Relaxed structures: Mo2STe3

The amount of P in Mo2STe3 was varied, by putting it in place of one S atom in cells of 36 and 24 atoms. In each cell the atoms and the lattice relaxed.

Mo2STe3 (P-3m1), relaxed in rev-vdW-DF2 (VASP):
{"group": "P-3m1", "cell": {"a": 3.439, "c": 27.308}, "sites": [["Mo", "2d", "1/3", "2/3", 0.3695], ["Mo", "2d", "1/3", "2/3", 0.8928], ["S", "2d", "1/3", "2/3", 0.0542], ["Te", "2d", "1/3", "2/3", 0.1759], ["Te", "2d", "1/3", "2/3", 0.5626], ["Te", "2d", "1/3", "2/3", 0.6983]]}

P substituting for S in Mo2STe3 (P-3m1), 16.7% P, spin-polarized, relaxed in rev-vdW-DF2 (VASP):
{"group": "P31m", "cell": {"a": 5.971, "c": 27.226}, "sites": [["Mo", "1a", 0, 0, 0.3692], ["Mo", "1a", 0, 0, 0.8933], ["Mo", "2b", "1/3", "2/3", 0.3691], ["Mo", "2b", "1/3", "2/3", 0.8935], ["Mo", "3c", 0, 0.3333, 0.6307], ["Mo", "3c", 0, 0.3365, 0.1062], ["P", "1a", 0, 0, 0.0555], ["S", "2b", "1/3", "2/3", 0.0541], ["S", "3c", 0, 0.3323, 0.9464], ["Te", "1a", 0, 0, 0.1745], ["Te", "1a", 0, 0, 0.5627], ["Te", "1a", 0, 0, 0.6985], ["Te", "2b", "1/3", "2/3", 0.1761], ["Te", "2b", "1/3", "2/3", 0.5627], ["Te", "2b", "1/3", "2/3", 0.6985], ["Te", "3c", 0, 0.3331, 0.3012], ["Te", "3c", 0, 0.3334, 0.437], ["Te", "3c", 0, 0.3337, 0.8246]]}
